Relaxed structures: NbW

Films of NbW with (010) faces were cut to different thicknesses. Each has the bulk's composition, and bare surfaces. Indices refer to the conventional cell of the ordered crystal (Cmmm). On the cubic axes of the simpler crystal in which Nb and W aren't told apart, (010) is of the type {110}. The in-plane lattice was held at the bulk's, and all atoms relaxed.

NbW (Cmmm), relaxed in r2SCAN+rVV10 (VASP):
{"group": "Cmmm", "cell": {"a": 3.215, "b": 4.552, "c": 4.567}, "sites": [["Nb", "2c", 0, 0.5, 0.5], ["W", "2a", 0, 0, 0]]}

NbW (Cmmm), relaxed in r2SCAN-L (VASP):
{"group": "Cmmm", "cell": {"a": 3.229, "b": 4.572, "c": 4.584}, "sites": [["Nb", "2c", 0, 0.5, 0.5], ["W", "2a", 0, 0, 0]]}

NbW (Cmmm), relaxed in rMS-RPBEl (VASP):
{"group": "Cmmm", "cell": {"a": 3.209, "b": 4.546, "c": 4.556}, "sites": [["Nb", "2c", 0, 0.5, 0.5], ["W", "2a", 0, 0, 0]]}

The (010) surface of NbW (Cmmm), 4.5 Å film, relaxed in r2SCAN (VASP):
4
Lattice="4.5709 0 0 0 3.2184 0 0 0 15.2626" pbc="T T F"
Nb 2.285 0 6.483
W 0 1.609 6.648
W 0 0 8.615
Nb 2.285 1.609 8.78

The (010) surface of NbW (Cmmm), 4.5 Å film, relaxed in PBEsol (VASP):
4
Lattice="4.5399 0 0 0 3.1964 0 0 0 15.2626" pbc="T T F"
Nb 2.27 0 6.5
W 0 1.598 6.647
W 0 0 8.615
Nb 2.27 1.598 8.762

The (010) surface of NbW (Cmmm), 4.5 Å film, relaxed in r2SCAN+rVV10 (VASP):
4
Lattice="4.5671 0 0 0 3.2147 0 0 0 15.2626" pbc="T T F"
Nb 2.284 0 6.469
W 0 1.607 6.667
W 0 0 8.595
Nb 2.284 1.607 8.794

The (010) surface of NbW (Cmmm), 4.5 Å film, relaxed in rMS-RPBEl (VASP):
4
Lattice="4.556 0 0 0 3.21 0 0 0 15.2626" pbc="T T F"
Nb 2.278 0 6.49
W 0 1.605 6.652
W 0 0 8.611
Nb 2.278 1.605 8.772

The (010) surface of NbW (Cmmm), 6.8 Å film, relaxed in r2SCAN (VASP):
6
Lattice="4.5709 0 0 0 3.2184 0 0 0 17.5253" pbc="T T F"
Nb 2.285 0 6.428
W 0 1.609 6.6
W 0 0 8.763
Nb 2.285 1.609 8.763
W 0 1.609 10.925
Nb 2.285 0 11.097

The (010) surface of NbW (Cmmm), 6.8 Å film, relaxed in r2SCAN+rVV10 (VASP):
6
Lattice="4.5671 0 0 0 3.2147 0 0 0 17.5253" pbc="T T F"
Nb 2.284 0 6.416
W 0 1.607 6.619
W 0 0 8.763
Nb 2.284 1.607 8.763
W 0 1.607 10.906
Nb 2.284 0 11.109

The (010) surface of NbW (Cmmm), 6.8 Å film, relaxed in rMS-RPBEl (VASP):
6
Lattice="4.556 0 0 0 3.21 0 0 0 17.5253" pbc="T T F"
Nb 2.278 0 6.437
W 0 1.605 6.613
W 0 0 8.763
Nb 2.278 1.605 8.763
W 0 1.605 10.912
Nb 2.278 0 11.088

The (010) surface of NbW (Cmmm), 9.1 Å film, relaxed in r2SCAN (VASP):
8
Lattice="4.5709 0 0 0 3.2184 0 0 0 19.7879" pbc="T T F"
Nb 2.285 0 6.44
W 0 1.609 6.618
W 0 0 8.746
Nb 2.285 1.609 8.734
W 0 1.609 11.042
Nb 2.285 0 11.054
W 0 0 13.17
Nb 2.285 1.609 13.348

The (010) surface of NbW (Cmmm), 9.1 Å film, relaxed in PBEsol (VASP):
8
Lattice="4.5399 0 0 0 3.1964 0 0 0 19.7879" pbc="T T F"
Nb 2.27 0 6.474
W 0 1.598 6.634
Nb 2.27 1.598 8.743
W 0 0 8.755
Nb 2.27 0 11.045
W 0 1.598 11.033
W 0 0 13.154
Nb 2.27 1.598 13.314

The (010) surface of NbW (Cmmm), 9.1 Å film, relaxed in r2SCAN+rVV10 (VASP):
8
Lattice="4.5671 0 0 0 3.2147 0 0 0 19.7879" pbc="T T F"
Nb 2.284 0 6.432
W 0 1.607 6.641
W 0 0 8.747
Nb 2.284 1.607 8.736
W 0 1.607 11.041
Nb 2.284 0 11.052
W 0 0 13.146
Nb 2.284 1.607 13.355

The (010) surface of NbW (Cmmm), 9.1 Å film, relaxed in rMS-RPBEl (VASP):
8
Lattice="4.556 0 0 0 3.21 0 0 0 19.7879" pbc="T T F"
Nb 2.278 0 6.454
W 0 1.605 6.633
Nb 2.278 1.605 8.737
W 0 0 8.751
W 0 1.605 11.037
Nb 2.278 0 11.051
W 0 0 13.155
Nb 2.278 1.605 13.334

The (010) surface of NbW (Cmmm), 11.3 Å film, relaxed in r2SCAN (VASP):
10
Lattice="4.5709 0 0 0 3.2184 0 0 0 22.0505" pbc="T T F"
Nb 2.285 0 6.432
W 0 1.609 6.596
W 0 0 8.744
Nb 2.285 1.609 8.725
Nb 2.285 0 11.025
W 0 1.609 11.025
W 0 0 13.307
Nb 2.285 1.609 13.326
W 0 1.609 15.454
Nb 2.285 0 15.618

The (010) surface of NbW (Cmmm), 11.3 Å film, relaxed in r2SCAN+rVV10 (VASP):
10
Lattice="4.5671 0 0 0 3.2147 0 0 0 22.0505" pbc="T T F"
Nb 2.284 0 6.424
W 0 1.607 6.621
W 0 0 8.748
Nb 2.284 1.607 8.729
Nb 2.284 0 11.025
W 0 1.607 11.025
W 0 0 13.302
Nb 2.284 1.607 13.322
W 0 1.607 15.43
Nb 2.284 0 15.626

The (010) surface of NbW (Cmmm), 11.3 Å film, relaxed in rMS-RPBEl (VASP):
10
Lattice="4.556 0 0 0 3.21 0 0 0 22.0505" pbc="T T F"
Nb 2.278 0 6.452
W 0 1.605 6.62
Nb 2.278 1.605 8.735
W 0 0 8.754
Nb 2.278 0 11.025
W 0 1.605 11.025
W 0 0 13.296
Nb 2.278 1.605 13.315
W 0 1.605 15.431
Nb 2.278 0 15.598
